Relaxed structures: K2PtCl4

In K2PtCl4, every Pt atom was replaced by Ni or Pd. Each began in the structure of K2PtCl4, and the atoms and the lattice relaxed within its symmetry.

K2PtCl4 (P4/mmm), relaxed in PBEsol (VASP):
{"group": "P4/mmm", "cell": {"a": 6.947, "c": 4.137}, "sites": [["Cl", "4j", 0.2335, 0.2335, 0], ["K", "2e", 0, 0.5, 0.5], ["Pt", "1a", 0, 0, 0]]}

K2PtCl4 (P4/mmm), relaxed in LDA (GPAW):
{"group": "P4/mmm", "cell": {"a": 6.764, "c": 3.96}, "sites": [["Cl", "4j", 0.2379, 0.2379, 0], ["K", "2e", 0, 0.5, 0.5], ["Pt", "1a", 0, 0, 0]]}

K2PtCl4 (P4/mmm), relaxed in MS-B86bl (VASP):
{"group": "P4/mmm", "cell": {"a": 7.243, "c": 4.399}, "sites": [["Cl", "4j", 0.2258, 0.2258, 0], ["K", "2e", 0, 0.5, 0.5], ["Pt", "1a", 0, 0, 0]]}

K2NiCl4 (P4/mmm), relaxed in PBEsol (VASP):
{"group": "P4/mmm", "cell": {"a": 6.874, "c": 4.119}, "sites": [["Cl", "4j", 0.2228, 0.2228, 0], ["K", "2e", 0, 0.5, 0.5], ["Ni", "1a", 0, 0, 0]]}

K2NiCl4 (P4/mmm), relaxed in LDA (GPAW):
{"group": "P4/mmm", "cell": {"a": 6.672, "c": 3.973}, "sites": [["Cl", "4j", 0.227, 0.227, 0], ["K", "2e", 0, 0.5, 0.5], ["Ni", "1a", 0, 0, 0]]}

K2NiCl4 (P4/mmm), relaxed in MS-B86bl (VASP):
{"group": "P4/mmm", "cell": {"a": 7.191, "c": 4.326}, "sites": [["Cl", "4j", 0.2174, 0.2174, 0], ["K", "2e", 0, 0.5, 0.5], ["Ni", "1a", 0, 0, 0]]}

K2PdCl4 (P4/mmm), relaxed in LDA (GPAW):
{"group": "P4/mmm", "cell": {"a": 6.793, "c": 3.928}, "sites": [["Cl", "4j", 0.2367, 0.2367, 0], ["K", "2e", 0, 0.5, 0.5], ["Pd", "1a", 0, 0, 0]]}

K2PdCl4 (P4/mmm), relaxed in MS-B86bl (VASP):
{"group": "P4/mmm", "cell": {"a": 7.31, "c": 4.338}, "sites": [["Cl", "4j", 0.2248, 0.2248, 0], ["K", "2e", 0, 0.5, 0.5], ["Pd", "1a", 0, 0, 0]]}

K2NiCl4 (P4/mmm), held on the lattice of K2PtCl4, relaxed in r2SCAN (VASP):
{"group": "P4/mmm", "cell": {"a": 7.017, "c": 4.125}, "sites": [["Cl", "4j", 0.2211, 0.2211, 0], ["K", "2e", 0, 0.5, 0.5], ["Ni", "1a", 0, 0, 0]]}

K2NiCl4 (P4/mmm), held on the lattice of K2PtCl4, relaxed in PBEsol (VASP):
{"group": "P4/mmm", "cell": {"a": 6.947, "c": 4.137}, "sites": [["Cl", "4j", 0.2206, 0.2206, 0], ["K", "2e", 0, 0.5, 0.5], ["Ni", "1a", 0, 0, 0]]}

K2NiCl4 (P4/mmm), held on the lattice of K2PtCl4, relaxed in LDA (GPAW):
{"group": "P4/mmm", "cell": {"a": 6.764, "c": 3.96}, "sites": [["Cl", "4j", 0.2242, 0.2242, 0], ["K", "2e", 0, 0.5, 0.5], ["Ni", "1a", 0, 0, 0]]}

K2NiCl4 (P4/mmm), held on the lattice of K2PtCl4, relaxed in MS-B86bl (VASP):
{"group": "P4/mmm", "cell": {"a": 7.245, "c": 4.4}, "sites": [["Cl", "4j", 0.2159, 0.2159, 0], ["K", "2e", 0, 0.5, 0.5], ["Ni", "1a", 0, 0, 0]]}
